Relaxed structures: K4H4Se2Mo5O23

In K4H4Se2Mo5O23, one O atom in 46 (site 1 of 24) was replaced by N or F. All runs used one cell of 76 atoms, in which the atoms and the lattice relaxed.

K4H4Se2Mo5O23 (C2), relaxed in PBEsol:
{"group": "C2", "cell": {"a": 19.536, "b": 10.146, "c": 11.803, "beta": 108.08}, "sites": [["H", "4c", 0.1632, 0.3902, 0.364], ["H", "4c", 0.1996, 0.2653, 0.3299], ["H", "4c", 0.2107, 0.4616, 0.2274], ["H", "4c", 0.2416, 0.5852, 0.1767], ["K", "4c", 0.0081, 0.6452, 0.2363], ["K", "4c", 0.1725, 0.8207, 0.788], ["K", "4c", 0.1792, 0.4359, 0.9241], ["K", "4c", 0.1902, 0.8927, 0.4253], ["Mo", "2a", 0, 0.3098, 0], ["Mo", "2b", 0, 0.0192, 0.5], ["Mo", "4c", 0.0993, 0.7995, 0.047], ["Mo", "4c", 0.0995, 0.53, 0.5603], ["Mo", "4c", 0.145, 0.2129, 0.6272], ["Mo", "4c", 0.1466, 0.1131, 0.1109], ["O", "2a", 0, 0.7487, 0], ["O", "2b", 0, 0.5735, 0.5], ["O", "4c", 0.0368, 0.4145, 0.9192], ["O", "4c", 0.0438, 0.9152, 0.4298], ["O", "4c", 0.0564, 0.3463, 0.63], ["O", "4c", 0.0588, 0.1386, 0.9323], ["O", "4c", 0.059, 0.9811, 0.1162], ["O", "4c", 0.0597, 0.8893, 0.8576], ["O", "4c", 0.0604, 0.1896, 0.444], ["O", "4c", 0.071, 0.4348, 0.3723], ["O", "4c", 0.0761, 0.0772, 0.6373], ["O", "4c", 0.0793, 0.248, 0.1269], ["O", "4c", 0.1171, 0.589, 0.7048], ["O", "4c", 0.1261, 0.7411, 0.191], ["O", "4c", 0.1334, 0.6873, 0.9696], ["O", "4c", 0.1374, 0.6477, 0.4949], ["O", "4c", 0.1665, 0.9427, 0.0592], ["O", "4c", 0.1666, 0.3881, 0.5829], ["O", "4c", 0.1891, 0.1031, 0.263], ["O", "4c", 0.19, 0.2204, 0.7777], ["O", "4c", 0.2008, 0.1239, 0.5695], ["O", "4c", 0.2048, 0.2049, 0.0592], ["O", "4c", 0.2084, 0.3596, 0.3511], ["O", "4c", 0.2235, 0.4948, 0.1574], ["Se", "4c", 0.0101, 0.0274, 0.8269], ["Se", "4c", 0.019, 0.299, 0.3321]]}

N substituting for O (site 1 of 24) in K4H4Se2Mo5O23 (C2), 1 in 46, spin-polarized, relaxed in PBEsol:
76
Lattice="0.0334 -10.1698 0.0164 -9.7652 -5.0531 0.0962 3.4652 0.007 -11.2686" pbc="T T T"
O -6.282 -7.609 -11.142
O 0.78 -3.2 -10.84
O -2.493 -13.114 -10.584
Mo -4.516 -7.078 -10.649
O 2.102 -8.774 -10.493
O -3.256 -5.614 -10.547
O 2.46 -5.976 -10.381
K -0.293 -5.764 -10.367
Mo -3.833 -3.881 -9.986
O -5.552 -5.232 -9.861
O -5.182 -12.693 -9.773
O 1.814 -1.126 -9.619
O -2.419 -10.179 -9.429
Se 2.69 -9.878 -9.297
H -2.126 -9.266 -9.201
O -4.49 -7.649 -9.024
K -0.661 -1.841 -8.867
O -1.006 -7.886 -8.653
H -2.919 -10.521 -8.642
K -6.967 -8.65 -8.498
O -3.519 -3.963 -8.282
O 0.15 -4.179 -7.873
H -3.511 -12.517 -7.513
Se -7.06 -12.159 -7.433
O -3.4 -11.564 -7.261
H -4.321 -11.247 -7.089
O 0.737 -9.357 -7.134
O -6.173 -10.786 -7
Mo -0.639 -7.98 -6.971
O 1.104 -6.628 -7.046
K -4.126 -6.075 -6.552
O -1.214 -6.207 -6.436
O -6.94 -5.889 -6.364
O -1.929 -8.883 -6.3
O -6.615 -13.284 -6.207
Mo 0.037 -4.767 -6.241
Mo 1.763 -9.952 -5.625
O -7.975 -9.367 -5.552
O -5.276 -8.62 -5.619
O -0.916 -3.571 -5.475
O 0.394 -8.222 -4.957
Mo -6.25 -9.827 -4.893
O -4.347 -3.791 -4.851
O 0.639 -0.84 -4.83
O -5.013 -11.27 -4.675
K -2.191 -11.308 -4.748
Mo -5.595 -13.043 -4.16
O -7.314 -11.704 -4.116
H -1.931 -6.159 -4.063
O 0.019 -5.71 -4.147
O -6.981 -14.414 -4.018
H -2.782 -7.556 -3.884
N -2.867 -6.522 -3.785
Se 0.849 -7.111 -3.719
O -6.424 -9.254 -3.261
O -2.741 -9.292 -2.896
K 0.689 -3.61 -2.614
O -5.238 -12.957 -2.476
H -3.471 -5.39 -2.481
K -5.629 -6.916 -2.335
O -1.787 -2.666 -2.078
H -4.228 -4.139 -1.875
Se -8.934 -14.975 -1.843
O -3.924 -5.054 -1.662
O -8.088 -6.192 -1.517
O -1.089 -7.694 -1.433
O -0.703 -10.4 -1.26
Mo -2.448 -9.074 -1.214
O -8.753 -11.035 -0.841
K -5.966 -10.767 -0.783
O -8.359 -13.83 -0.677
O -3.781 -8.129 -0.661
O -3.007 -10.791 -0.562
Mo -1.769 -2.061 -0.469
O -7.039 -8.229 -0.251
Mo 0.008 -7.047 -0.019

F substituting for O (site 1 of 24) in K4H4Se2Mo5O23 (C2), 1 in 46, spin-polarized, relaxed in PBEsol:
76
Lattice="-0.0485 -10.1831 0.0074 -9.7785 -5.1378 0.1712 3.5496 0.0253 -11.2295" pbc="T T T"
O 0.829 -3.152 -10.88
Mo -4.487 -7.147 -10.56
O 2.112 -8.711 -10.447
O -3.214 -5.679 -10.443
O -2.412 -3.037 -10.437
O 2.54 -5.904 -10.339
K -0.251 -5.651 -10.325
Mo -3.755 -3.949 -9.857
O -5.508 -5.288 -9.75
O -5.156 -12.746 -9.667
O 1.843 -1.07 -9.636
O -2.555 -10.271 -9.328
Se 2.68 -9.882 -9.266
H -2.373 -9.326 -9.139
O -4.453 -7.722 -8.934
K -0.576 -1.769 -8.803
O -1.031 -7.902 -8.716
H -3.021 -10.636 -8.53
K -6.926 -8.747 -8.516
O -3.483 -4.056 -8.149
O 0.187 -4.128 -7.898
H -3.54 -12.607 -7.375
Se -7.085 -12.24 -7.352
O 0.703 -9.362 -7.162
O -3.45 -11.65 -7.131
O 1.078 -6.626 -7.095
H -4.378 -11.344 -6.979
Mo -0.666 -7.981 -7.04
O -6.223 -10.859 -6.904
O -1.225 -6.19 -6.533
O -1.974 -8.848 -6.355
K -4.001 -6.221 -6.353
O -6.905 -5.949 -6.274
Mo 0.009 -4.762 -6.293
O -6.697 -13.346 -6.088
Mo 1.705 -9.958 -5.633
O 1.721 -4.349 -5.587
O -5.345 -8.713 -5.525
O -0.965 -3.59 -5.52
O 0.342 -8.23 -4.981
O 0.652 -0.844 -4.863
Mo -6.314 -9.913 -4.789
O -4.36 -3.898 -4.719
O -5.112 -11.376 -4.562
K -2.264 -11.291 -4.605
Mo -5.688 -13.151 -4.062
O -0.159 -5.784 -4.116
O -7.441 -11.771 -3.964
H -1.496 -6.109 -3.982
O -7.082 -14.511 -3.927
F -2.495 -6.388 -3.868
Se 0.765 -7.175 -3.694
H -2.558 -8.277 -3.402
O -6.467 -9.326 -3.162
O -2.773 -9.116 -2.931
K 0.694 -3.637 -2.591
H -3.205 -5.368 -2.481
O -5.343 -13.078 -2.375
K -5.672 -6.984 -2.225
O -1.747 -2.669 -2.159
H -4.154 -4.246 -1.921
Se -9.042 -15.047 -1.764
O -3.842 -5.169 -1.761
O -8.112 -6.256 -1.456
O -1.12 -7.611 -1.426
O -0.79 -10.365 -1.249
Mo -2.494 -8.961 -1.026
O -8.761 -11.082 -0.785
K -6.003 -10.867 -0.734
O -3.121 -10.812 -0.728
O -8.44 -13.906 -0.602
Mo -1.821 -2.018 -0.557
O -3.873 -8.101 -0.508
O -7.084 -8.313 -0.2
Mo -9.783 -12.129 0.136
O -9.787 -7.669 0.168
